Relaxed structures: TaWN2

One point defect at a time was put into TaWN2: Ta vacancy; W vacancy. The perfect cell has 32 atoms. Its lattice was held, and the atoms relaxed.

TaWN2 (Pmm2), relaxed in r2SCAN (VASP):
{"group": "Pmm2", "cell": {"a": 2.882, "b": 2.905, "c": 5.027}, "sites": [["N", "1a", 0, 0, 0.6672], ["N", "1b", 0, 0.5, 0.165], ["Ta", "1d", 0.5, 0.5, 0.4991], ["W", "1c", 0.5, 0, 0.002]]}

A neutral Ta vacancy in TaWN2 (Pmm2), 32-atom cell, relaxed in r2SCAN (VASP):
{"group": "Fmm2", "cell": {"a": 11.528, "b": 11.619, "c": 10.053}, "sites": [["N", "8d", 0.1239, 0, 0.1683], ["N", "8d", 0.1299, 0, 0.6709], ["N", "16e", 0.1237, 0.248, 0.667], ["N", "16e", 0.1252, 0.1244, 0.9177], ["N", "16e", 0.1297, 0.1277, 0.4111], ["Ta", "4a", 0, 0, 0.0015], ["Ta", "8b", 0.25, 0.25, 0.4978], ["Ta", "8c", 0, 0.2477, 0.5003], ["Ta", "8d", 0.2409, 0, 0.5004], ["W", "8c", 0, 0.1238, 0.7497], ["W", "8c", 0, 0.1239, 0.2516], ["W", "16e", 0.2499, 0.1251, 0.751]]}

A neutral Ta vacancy in TaWN2 (Pmm2), 32-atom cell, relaxed in PBEsol (Quantum ESPRESSO):
{"group": "Fmm2", "cell": {"a": 11.454, "b": 11.549, "c": 9.999}, "sites": [["N", "8d", 0.1242, 0, 0.1685], ["N", "8d", 0.129, 0, 0.6707], ["N", "16e", 0.1237, 0.2479, 0.667], ["N", "16e", 0.1252, 0.1244, 0.9175], ["N", "16e", 0.1292, 0.1275, 0.411], ["Ta", "4a", 0, 0, 0.0016], ["Ta", "8b", 0.25, 0.25, 0.4979], ["Ta", "8c", 0, 0.2478, 0.5], ["Ta", "8d", 0.2414, 0, 0.5004], ["W", "8c", 0, 0.1236, 0.75], ["W", "8c", 0, 0.1242, 0.2519], ["W", "16e", 0.2499, 0.1251, 0.751]]}

A neutral W vacancy in TaWN2 (Pmm2), 32-atom cell, relaxed in r2SCAN (VASP):
{"group": "Fmm2", "cell": {"a": 11.528, "b": 11.619, "c": 10.053}, "sites": [["N", "8d", 0.1235, 0, 0.5416], ["N", "8d", 0.1316, 0, 0.0441], ["N", "16e", 0.1242, 0.2488, 0.0406], ["N", "16e", 0.1253, 0.1245, 0.2915], ["N", "16e", 0.1314, 0.1278, 0.7935], ["Ta", "8c", 0, 0.123, 0.1199], ["Ta", "8c", 0, 0.1246, 0.6281], ["Ta", "16e", 0.2495, 0.1245, 0.6257], ["W", "4a", 0, 0, 0.3754], ["W", "8b", 0.25, 0.25, 0.3713], ["W", "8c", 0, 0.2499, 0.3756], ["W", "8d", 0.2436, 0, 0.8752]]}

A neutral W vacancy in TaWN2 (Pmm2), 32-atom cell, relaxed in PBEsol (Quantum ESPRESSO):
{"group": "Fmm2", "cell": {"a": 11.454, "b": 11.549, "c": 9.999}, "sites": [["N", "8d", 0.1234, 0, 0.5417], ["N", "8d", 0.1311, 0, 0.0437], ["N", "16e", 0.1241, 0.2488, 0.0403], ["N", "16e", 0.1253, 0.1244, 0.2916], ["N", "16e", 0.1306, 0.1278, 0.7938], ["Ta", "8c", 0, 0.1228, 0.1203], ["Ta", "8c", 0, 0.1252, 0.628], ["Ta", "16e", 0.2495, 0.1245, 0.6257], ["W", "4a", 0, 0, 0.3756], ["W", "8b", 0.25, 0.25, 0.3716], ["W", "8c", 0, 0.2498, 0.3752], ["W", "8d", 0.2435, 0, 0.8753]]}
